Crystal record: Ba2HfZrTe6 (P-3m1)

This crystal was built from Ba2HfZrSe6 (P-3m1; itself made from BaZrSe3 by substitution) by replacing Se by Te.

We optimised the atoms and lattice with plane-wave PBE in GPAW, keeping the symmetry. For comparison we relaxed it with the machine-learned potential PET-MAD-S 1.6.

Computing times, on virtual CPUs of a shared server
Method | k-points | One run
PBE (GPAW) | 5×5×5 | 3.4 min on 2 CPUs
r2SCAN+rVV10 (VASP) | 5×5×5 | not given
PET-MAD-S 1.6 | n/a | under 1 s on 1 CPU
One run is the wall time to compute the 10-atom cell from scratch, at fixed geometry with those k-points, plus any analysis of its bands, orbitals and charges, which differs between methods.

A machine-learned potential finds that this structure, once disturbed, distorts and gains at least 43 meV per atom. The density of states is a broadened average over interpolated bands, and can be 20% or more from the value at the Fermi level itself.

Property | Method and value
Formation energy (eV/atom) | PBE gives −1.160, PET-MAD-S 1.6 gives −1.404
Volume per atom (Å³) | PBE gives 34.88, PET-MAD-S 1.6 gives 34.67
Density of states at E_F (states/eV per atom) | PBE gives 0.36

It has no band gap in PBE, and the states at the Fermi level are mainly Te p.

At 0 K, PET-MAD-S 1.6 finds it unstable against strain.

The crystal is trigonal (P-3m1). Its primitive cell in fractional coordinates:
a, b, c = 7.794, 7.794, 6.63 Å; α, β, γ = 90°, 90°, 120°
Te 0.8241 0.6482 0.7478
Te 0.3518 0.1759 0.7478
Te 0.8241 0.1759 0.7478
Te 0.1759 0.3518 0.2522
Te 0.6482 0.8241 0.2522
Te 0.1759 0.8241 0.2522
Zr 0 0 0
Ba 0.6667 0.3333 0.2565
Ba 0.3333 0.6667 0.7435
Hf 0 0 0.5